Relaxed structures: Ti4Si3Ge

A uniaxial stress strained Ti4Si3Ge along [001]. Positive strain is tensile. Indices refer to the conventional cell of the ordered crystal (Fmmm). The atoms and the rest of the lattice relaxed, so that the only stress is the imposed one.

Ti4Si3Ge (Fmmm), -2.4% uniaxial strain along [001], relaxed in r2SCAN (VASP):
{"group": "Fmmm", "cell": {"a": 7.341, "b": 7.64, "c": 8.386}, "sites": [["Ge", "4a", 0, 0, 0], ["Si", "4b", 0, 0, 0.5], ["Si", "8d", 0.25, 0, 0.25], ["Ti", "8c", 0, 0.25, 0.25], ["Ti", "8e", 0.25, 0.25, 0]]}

Ti4Si3Ge (Fmmm), -2.4% uniaxial strain along [001], relaxed in PBEsol (VASP):
{"group": "Fmmm", "cell": {"a": 7.308, "b": 7.616, "c": 8.248}, "sites": [["Ge", "4a", 0, 0, 0], ["Si", "4b", 0, 0, 0.5], ["Si", "8d", 0.25, 0, 0.25], ["Ti", "8c", 0, 0.25, 0.25], ["Ti", "8e", 0.25, 0.25, 0]]}

Ti4Si3Ge (Fmmm), -1.2% uniaxial strain along [001], relaxed in r2SCAN (VASP):
{"group": "Fmmm", "cell": {"a": 7.312, "b": 7.614, "c": 8.489}, "sites": [["Ge", "4a", 0, 0, 0], ["Si", "4b", 0, 0, 0.5], ["Si", "8d", 0.25, 0, 0.25], ["Ti", "8c", 0, 0.25, 0.25], ["Ti", "8e", 0.25, 0.25, 0]]}

Ti4Si3Ge (Fmmm), -1.2% uniaxial strain along [001], relaxed in PBEsol (VASP):
{"group": "Fmmm", "cell": {"a": 7.268, "b": 7.597, "c": 8.35}, "sites": [["Ge", "4a", 0, 0, 0], ["Si", "4b", 0, 0, 0.5], ["Si", "8d", 0.25, 0, 0.25], ["Ti", "8c", 0, 0.25, 0.25], ["Ti", "8e", 0.25, 0.25, 0]]}

Ti4Si3Ge (Fmmm), +1.2% uniaxial strain along [001], relaxed in r2SCAN (VASP):
{"group": "Fmmm", "cell": {"a": 7.273, "b": 7.551, "c": 8.696}, "sites": [["Ge", "4a", 0, 0, 0], ["Si", "4b", 0, 0, 0.5], ["Si", "8d", 0.25, 0, 0.25], ["Ti", "8c", 0, 0.25, 0.25], ["Ti", "8e", 0.25, 0.25, 0]]}

Ti4Si3Ge (Fmmm), +1.2% uniaxial strain along [001], relaxed in PBEsol (VASP):
{"group": "Fmmm", "cell": {"a": 7.217, "b": 7.547, "c": 8.553}, "sites": [["Ge", "4a", 0, 0, 0], ["Si", "4b", 0, 0, 0.5], ["Si", "8d", 0.25, 0, 0.25], ["Ti", "8c", 0, 0.25, 0.25], ["Ti", "8e", 0.25, 0.25, 0]]}

Ti4Si3Ge (Fmmm), +2.4% uniaxial strain along [001], relaxed in r2SCAN (VASP):
{"group": "Fmmm", "cell": {"a": 7.257, "b": 7.521, "c": 8.799}, "sites": [["Ge", "4a", 0, 0, 0], ["Si", "4b", 0, 0, 0.5], ["Si", "8d", 0.25, 0, 0.25], ["Ti", "8c", 0, 0.25, 0.25], ["Ti", "8e", 0.25, 0.25, 0]]}

Ti4Si3Ge (Fmmm), +2.4% uniaxial strain along [001], relaxed in PBEsol (VASP):
{"group": "Fmmm", "cell": {"a": 7.204, "b": 7.515, "c": 8.654}, "sites": [["Ge", "4a", 0, 0, 0], ["Si", "4b", 0, 0, 0.5], ["Si", "8d", 0.25, 0, 0.25], ["Ti", "8c", 0, 0.25, 0.25], ["Ti", "8e", 0.25, 0.25, 0]]}

Ti4Si3Ge (Fmmm), +2.4% uniaxial strain along [001], other dimensions held, relaxed in r2SCAN (VASP):
{"group": "Fmmm", "cell": {"a": 7.289, "b": 7.585, "c": 8.799}, "sites": [["Ge", "4a", 0, 0, 0], ["Si", "4b", 0, 0, 0.5], ["Si", "8d", 0.25, 0, 0.25], ["Ti", "8c", 0, 0.25, 0.25], ["Ti", "8e", 0.25, 0.25, 0]]}

Ti4Si3Ge (Fmmm), +2.4% uniaxial strain along [001], other dimensions held, relaxed in PBEsol (VASP):
{"group": "Fmmm", "cell": {"a": 7.238, "b": 7.574, "c": 8.654}, "sites": [["Ge", "4a", 0, 0, 0], ["Si", "4b", 0, 0, 0.5], ["Si", "8d", 0.25, 0, 0.25], ["Ti", "8c", 0, 0.25, 0.25], ["Ti", "8e", 0.25, 0.25, 0]]}
